Computed properties of Hf2NbSb (P4/mmm)

The starting structure is a calculated one from the Alexandria database (agm001149725).

r2SCAN: meta-GGA DFT (our DFT code), gave the structure
PBEsol: plane-wave DFT (our DFT code), relaxed for itself

Computing times, on virtual CPUs of a shared AMD EPYC server
Method | k-points | One run
r2SCAN (our DFT code) | 10×10×6 | 37 s on 1 CPU
PBEsol (our DFT code) | 10×10×6 | 20 s on 1 CPU
MS1 (VASP) | 10×10×6 | not given
TPSS (VASP) | 10×10×6 | not given
HSE12s (our DFT code) | 8×8×5 | 35 s on 4 CPUs
HSE06 (our DFT code) | 8×8×5 | 25 s on 4 CPUs
PBEsol+DMFT (w2dynamics) | 14×14×8 | not given
One run is the wall time to compute the 4-atom cell from scratch, at fixed geometry with those k-points, plus any analysis of its bands, orbitals and charges, which differs between methods. DMFT's k-points and times are for primitive cells, which can have fewer atoms, and one run covers its bands and all the iterations of its loop.

The plasma energy is the unscreened one, from the bands' slopes on the Fermi surface, which was sampled on a fine grid of its own, and not on the k-mesh. It is not the plasmon's energy, which is shifted by transitions between bands. Among metals that have been measured, Drude fits to optical data mostly come within 10% of such values for simple and noble metals. They are up to about 40% lower for transition metals and their compounds, and lower still for strongly correlated ones. The mean over directions is a root mean square. Spin-orbit coupling can matter with Hf: in tests on metals with 5d elements, it lowered the plasma energy by 5% typically and 17% at most. The resistivity is only the part that phonons cause in a perfect, ordered crystal, by the Boltzmann equation with harmonic phonons and no thermal expansion. In tests, half of 74 compounds measured 1.1 to 2 times r2SCAN's value, or 1.2 to 2.1 times PBEsol's, in part from their defects. A quarter measured more, carbides often several times as much, and a few about a third less than was computed. Spin-orbit coupling is left out, and can matter with Hf: in tests with Ta, W, Re, Ir and Pt, leaving it out put the resistivity 4 to 36% low. The mean over directions is the inverse of the mean conductivity, and is near a polycrystal's value.

The crystal is tetragonal (P4/mmm). Its primitive cell in extended XYZ format, in Å:
4
Lattice="3.6362 0 0 0 3.6362 0 0 0 6.2388" pbc="T T T"
Nb 1.818 1.818 0
Sb 1.818 1.818 3.119
Hf 0 0 1.526
Hf 0 0 4.712

Property | r2SCAN | PBEsol
Formation energy (eV/atom) | −0.381 | −0.368
Volume per atom (Å³) | 20.62 | 20.06
Resistivity from phonons at 300 K (mean over directions), in μΩ cm | 24.5 | 23.1
Drude plasma energy (mean over directions), in eV | 4.21 | 4.26

It has no band gap in r2SCAN, and the states at the Fermi level are mainly Hf d and Nb d. It has none in HSE12s or HSE06 either. Dynamical mean-field theory (PBEsol+DMFT in w2dynamics; U = 3 eV and J = 0.48 eV on Nb d; a static U of 2 eV on Sb p) describes the paramagnet at 600 K. Such results depend on U and J, and some true Mott insulators stay metals. The paramagnet is a Fermi liquid. It has a mass enhancement of 1.1 and no large unscreened d moment.

At 0 K, r2SCAN finds no imaginary vibration in a supercell of 128 atoms.